Relaxed structures: In2Ga2PAs3

One point defect at a time was put into In2Ga2PAs3: Ga vacancy; As vacancy (site 1 of 2). The perfect cell has 32 atoms. Its lattice was held, and the atoms relaxed.

A neutral Ga vacancy in In2Ga2PAs3 (C2), 32-atom cell, relaxed in r2SCAN:
31
Lattice="-2.624 -5.8469 5.2237 -2.624 5.8469 5.2237 -7.7533 0 -10.3879" pbc="T T T"
As -6.512 0.02 -6.359
Ga -8.431 1.495 -5.872
Ga -5.795 -1.391 -4.45
As -7.711 -2.91 -4.009
As -7.684 2.922 -4.008
In -9.793 -1.504 -3.196
In -9.753 4.352 -3.2
P -11.687 2.777 -2.553
P -5.165 -0.219 -2.514
In -7.052 -4.355 -1.891
In -7.055 1.382 -1.943
As -9.157 -0.007 -1.122
Ga -11.056 1.495 -0.645
As -6.335 -2.665 0.005
As -6.498 3.053 0.041
Ga -8.361 -1.447 0.733
Ga -2.016 1.434 0.718
As -3.895 -0.147 1.022
In -5.958 -4.432 1.973
In -5.807 1.431 2.044
P -7.792 -0.131 2.646
P -1.352 2.762 2.612
In -3.263 -1.47 3.196
In -3.318 4.315 3.281
As -5.284 -2.943 4.058
As -5.458 3.047 4.152
Ga -7.177 -1.435 4.55
As -2.636 -5.697 5.22
As -2.639 0.153 5.212
Ga -4.6 1.538 5.895
As -6.472 0.004 6.424

A neutral Ga vacancy in In2Ga2PAs3 (C2), 32-atom cell, relaxed in PBEsol:
31
Lattice="-2.6148 -5.8274 5.206 -2.6148 5.8274 5.206 -7.7376 0 -10.3585" pbc="T T T"
As -6.479 0.023 -6.322
Ga -8.412 1.489 -5.859
Ga -5.775 -1.383 -4.406
As -7.699 -2.899 -3.99
As -7.64 2.909 -3.997
In -9.794 -1.502 -3.2
In -9.706 4.336 -3.181
P -11.655 2.778 -2.553
P -5.125 -0.26 -2.436
In -7.02 -4.329 -1.872
In -7.02 1.363 -1.94
As -9.131 -0.013 -1.131
Ga -11.028 1.49 -0.651
As -6.228 -2.605 -0.025
As -6.479 3.035 0.045
Ga -8.303 -1.445 0.719
Ga -2.033 1.407 0.71
As -3.917 -0.204 0.943
In -5.969 -4.414 1.946
In -5.767 1.427 2.049
P -7.76 -0.121 2.632
P -1.373 2.744 2.597
In -3.259 -1.456 3.16
In -3.332 4.291 3.276
As -5.269 -2.939 4.031
As -5.524 3.096 4.159
Ga -7.155 -1.429 4.531
As -2.629 -5.689 5.208
As -2.65 0.158 5.182
Ga -4.601 1.558 5.861
As -6.461 0.009 6.406

A neutral As vacancy (site 1 of 2) in In2Ga2PAs3 (C2), 32-atom cell, relaxed in r2SCAN:
{"group": "C2", "cell": {"a": 11.691, "b": 11.694, "c": 12.962, "beta": 116.59}, "sites": [["As", "2a", 0, 0.0095, 0], ["As", "2a", 0, 0.5102, 0], ["As", "2b", 0, 0.2663, 0.5], ["As", "4c", 0.1326, 0.7421, 0.2617], ["As", "4c", 0.1328, 0.504, 0.7442], ["As", "4c", 0.133, 0.2437, 0.2469], ["As", "4c", 0.1382, 0.9962, 0.7485], ["Ga", "4c", 0.1856, 0.6267, 0.1278], ["Ga", "4c", 0.1922, 0.1237, 0.12], ["Ga", "4c", 0.1949, 0.3757, 0.6279], ["Ga", "4c", 0.2195, 0.8887, 0.6354], ["In", "4c", 0.0556, 0.6397, 0.4109], ["In", "4c", 0.0634, 0.8667, 0.875], ["In", "4c", 0.064, 0.1203, 0.3808], ["In", "4c", 0.0686, 0.3738, 0.8752], ["P", "4c", 0.2463, 0.4891, 0.5022], ["P", "4c", 0.2489, 0.7353, 0.0037]]}

A neutral As vacancy (site 1 of 2) in In2Ga2PAs3 (C2), 32-atom cell, relaxed in PBEsol:
{"group": "C2", "cell": {"a": 11.652, "b": 11.655, "c": 12.929, "beta": 116.57}, "sites": [["As", "2a", 0, 0.0094, 0], ["As", "2a", 0, 0.51, 0], ["As", "2b", 0, 0.2673, 0.5], ["As", "4c", 0.1309, 0.7408, 0.2634], ["As", "4c", 0.1334, 0.5024, 0.7449], ["As", "4c", 0.134, 0.243, 0.247], ["As", "4c", 0.1373, 0.9974, 0.749], ["Ga", "4c", 0.1852, 0.6271, 0.1286], ["Ga", "4c", 0.1929, 0.1235, 0.1191], ["Ga", "4c", 0.1962, 0.3752, 0.628], ["Ga", "4c", 0.2215, 0.8914, 0.6373], ["In", "4c", 0.0519, 0.6378, 0.4103], ["In", "4c", 0.0635, 0.8667, 0.875], ["In", "4c", 0.0646, 0.121, 0.3816], ["In", "4c", 0.0678, 0.3729, 0.8754], ["P", "4c", 0.245, 0.4906, 0.5018], ["P", "4c", 0.2485, 0.7356, 0.0045]]}
